Trigonal Al4Cr3C6 from first principles

Al4Cr3C6 was derived from Al4Ta3C6 (R-3m; itself made from Al4Hf3C6 by substitution) by replacing Ta by Cr.

Structure relaxed by PBE in the program VASP. Relaxed separately: the machine-learned potential PET-OMat-S.

Computing times, on virtual CPUs of a shared server
Method | k-points | One run
PBE (VASP) | 11×11×11 | 5.5 min on 16 CPUs
PET-OMat-S | n/a | under 1 s on 1 CPU
One run is the wall time to compute the 13-atom cell from scratch, at fixed geometry with those k-points, plus any analysis of its bands, orbitals and charges, which differs between methods.

The density of states is a broadened average over interpolated bands, and can be 20% or more from the value at the Fermi level itself. The formation energy's elemental references include diamond-cubic C. Bulk Al4Cr3C6 was computed with parallel spins. At its relaxed geometry under PBE, one antiparallel start ends within 15 meV per magnetic atom, so the true order is left open.

Property | PBE | PET-OMat-S
Formation energy (eV/atom) | 0.119 | 0.138
Spin moment per atom (μB) | 0.37 | n/a
Volume per atom (Å³) | 10.23 | 10.19
Bulk modulus (GPa) | n/a | 179
Density of states within 0.4 eV of E_F (states/eV per atom) | 0.40 | n/a

It has no band gap in PBE, and the states at the Fermi level are mainly Cr d. Local-orbital PBE in the program CP2K has no result, as it didn't converge within the allowed steps.

At 0 K, PET-OMat-S finds it unstable, with imaginary vibration in a supercell of 52 atoms (down to 45i cm⁻¹). In PBE it is unstable against its elements.

Trigonal, R-3m (No. 166, hexagonal axes), with a = 3.200 Å, c = 44.974 Å
C 6c (0, 0, 0.3090), 6c (0, 0, 0.1956), 6c (0, 0, 0.0745)
Al 6c (0, 0, 0.2390), 6c (0, 0, 0.1456)
Cr 6c (0, 0, 0.3804), 3a (0, 0, 0)